Relaxed structures: CrMn2Co

In CrMn2Co, every Co atom was replaced by Fe, Ir or Pt. Each began in the structure of CrMn2Co, and the atoms and the lattice relaxed within its symmetry.

CrMn2Co (Fm-3m), spin-polarized, relaxed in r2SCAN (our DFT code) (doubtful: the run may have ended in a false, metastable or unconverged electronic or spin state):
{"group": "Fm-3m", "cell": {"a": 5.95}, "sites": [["Co", "4b", 0, 0, 0.5], ["Cr", "4a", 0, 0, 0], ["Mn", "8c", 0.25, 0.25, 0.25]]}

CrMn2Co (Fm-3m), spin-polarized, relaxed in MS-PBEl (VASP) (doubtful):
{"group": "Fm-3m", "cell": {"a": 5.815}, "sites": [["Co", "4b", 0, 0, 0.5], ["Cr", "4a", 0, 0, 0], ["Mn", "8c", 0.25, 0.25, 0.25]]}

CrMn2Fe (Fm-3m), spin-polarized, relaxed in PBEsol (our DFT code) (doubtful):
{"group": "Fm-3m", "cell": {"a": 5.573}, "sites": [["Cr", "4a", 0, 0, 0], ["Fe", "4b", 0, 0, 0.5], ["Mn", "8c", 0.25, 0.25, 0.25]]}

CrMn2Fe (Fm-3m), spin-polarized, relaxed in MS-PBEl (VASP) (doubtful):
{"group": "Fm-3m", "cell": {"a": 5.823}, "sites": [["Cr", "4a", 0, 0, 0], ["Fe", "4b", 0, 0, 0.5], ["Mn", "8c", 0.25, 0.25, 0.25]]}

CrMn2Ir (Fm-3m), spin-polarized, relaxed in PBEsol (our DFT code) (doubtful):
{"group": "Fm-3m", "cell": {"a": 5.873}, "sites": [["Cr", "4a", 0, 0, 0], ["Ir", "4b", 0, 0, 0.5], ["Mn", "8c", 0.25, 0.25, 0.25]]}

CrMn2Ir (Fm-3m), spin-polarized, relaxed in MS-PBEl (VASP) (doubtful):
{"group": "Fm-3m", "cell": {"a": 6.026}, "sites": [["Cr", "4a", 0, 0, 0], ["Ir", "4b", 0, 0, 0.5], ["Mn", "8c", 0.25, 0.25, 0.25]]}

CrMn2Pt (Fm-3m), spin-polarized, relaxed in MS-PBEl (VASP) (doubtful):
{"group": "Fm-3m", "cell": {"a": 6.134}, "sites": [["Cr", "4a", 0, 0, 0], ["Mn", "8c", 0.25, 0.25, 0.25], ["Pt", "4b", 0, 0, 0.5]]}

CrMn2Pt (Fm-3m), held on the lattice of CrMn2Co, spin-polarized, relaxed in r2SCAN (our DFT code) (doubtful):
{"group": "Fm-3m", "cell": {"a": 5.881}, "sites": [["Cr", "4a", 0, 0, 0], ["Mn", "8c", 0.25, 0.25, 0.25], ["Pt", "4b", 0, 0, 0.5]]}

CrMn2Pt (Fm-3m), held on the lattice of CrMn2Co, spin-polarized, relaxed in PBEsol (our DFT code) (doubtful):
{"group": "Fm-3m", "cell": {"a": 5.633}, "sites": [["Cr", "4a", 0, 0, 0], ["Mn", "8c", 0.25, 0.25, 0.25], ["Pt", "4b", 0, 0, 0.5]]}

CrMn2Pt (Fm-3m), held on the lattice of CrMn2Co, spin-polarized, relaxed in MS-PBEl (VASP) (doubtful):
{"group": "Fm-3m", "cell": {"a": 5.815}, "sites": [["Cr", "4a", 0, 0, 0], ["Mn", "8c", 0.25, 0.25, 0.25], ["Pt", "4b", 0, 0, 0.5]]}
